Crystal record: Hf2ZrCo9 (R-3m)

The starting structure is a calculated one from the Alexandria database (agm003540423).

We optimised the atoms and lattice with plane-wave r2SCAN in VASP, keeping the symmetry. For comparison we relaxed it with PBEsol (VASP) and the machine-learned potential PET-OMat-S.

Computing times, on virtual CPUs of a shared Intel Xeon server
Method | k-points | One run
r2SCAN (VASP) | 8×8×8 | not given
r2SCAN (GPAW) | 8×8×8 | 19 min on 8 CPUs
PBEsol (VASP) | 8×8×8 | not given
rMS-RPBEl (VASP) | 8×8×8 | not given
PET-OMat-S | n/a | under 1 s on 1 CPU
One run is the wall time to compute the 12-atom cell from scratch, at fixed geometry with those k-points, plus any analysis of its bands, orbitals and charges, which differs between methods.

The properties listed below are for a state with no moment on Co. The density of states is a broadened average over interpolated bands, and can be 20% or more from the value at the Fermi level itself. A review of the runs doubts the formation energy from r2SCAN (VASP), as a missing or small moment may come from starting with too little spin, or none.

Formation energy (eV/atom): r2SCAN gives −0.101, PBEsol gives −0.323, PET-OMat-S gives −0.292
Volume per atom (Å³): r2SCAN gives 12.52, PBEsol gives 12.35, PET-OMat-S gives 12.99
Bulk modulus (GPa): PET-OMat-S gives 164
Density of states within 0.4 eV of E_F (states/eV per atom): r2SCAN gives 1.42, PBEsol gives 1.51

It has no band gap in r2SCAN, and the states at the Fermi level are mainly Co d.

At 0 K, PET-OMat-S finds no imaginary vibration in a supercell of 48 atoms.

The crystal is trigonal, R-3m (No. 166, hexagonal axes), with a = 4.721 Å, c = 23.347 Å. Its sites are Co 3b (0, 0, 1/2), 6c (0, 0, 0.3339), 18h (0.5007, 0.0013, 0.0824); Zr 3a (0, 0, 0); Hf 6c (0, 0, 0.1387).